Computed properties of MoNb2N3 (C2/m)

MoNb2N3 was derived from TaNb2N3 (C2/m; itself made from NbN by substitution) by replacing Ta by Mo.

How was it computed?
The geometry is from r2SCAN (VASP, 520 eV cutoff) under symmetry constraints. Values from PBEsol (VASP) and the machine-learned potential SevenNet-l3i5 follow a separate relaxation.

Computing times, on virtual CPUs of a shared server
Method | k-points | One run
r2SCAN (VASP) | 10×5×10 | 4.9 min on 8 CPUs
PBEsol (VASP) | 10×5×10 | 3.5 min on 4 CPUs
SCAN (VASP) | 10×5×10 | 5.5 min on 6 CPUs
SevenNet-l3i5 | n/a | under 1 s on 1 CPU
One run is the wall time to compute the 12-atom cell from scratch, at fixed geometry with those k-points, plus any analysis of its bands, orbitals and charges, which differs between methods.

A machine-learned potential finds that this structure, once disturbed, distorts and gains at least 71 meV per atom. The density of states is a broadened average over interpolated bands, and can be 20% or more from the value at the Fermi level itself.

What does the calculation predict?
Formation energy (eV/atom): r2SCAN gives −0.893, PBEsol gives −0.925, SevenNet-l3i5 gives −0.660
Volume per atom (Å³): r2SCAN gives 10.67, PBEsol gives 10.36, SevenNet-l3i5 gives 10.92
Density of states within 0.4 eV of E_F (states/eV per atom): r2SCAN gives 0.38, PBEsol gives 0.45

It has no band gap in r2SCAN, and the states at the Fermi level are mainly Nb d and Mo d.

What is known of its stability?
At 0 K, SevenNet-l3i5 finds it unstable, with imaginary vibration at the zone centre (down to 31i cm⁻¹).

Where are the atoms?
data_MoNb2N3
_symmetry_space_group_name_H-M 'C2/m'
_symmetry_Int_Tables_number 12
_cell_length_a 14.04
_cell_length_b 3.017
_cell_length_c 6.284
_cell_angle_alpha 90
_cell_angle_beta 105.9
_cell_angle_gamma 90
loop_
_atom_site_label
_atom_site_fract_x
_atom_site_fract_y
_atom_site_fract_z
N1 0.3491 0 0.196
N2 0 0 0
N3 0 0 0.5
N4 0.3188 0 0.6779
Nb1 0.1821 0 0.0599
Nb2 0.5175 0 0.2657
Mo1 0.1548 0 0.5401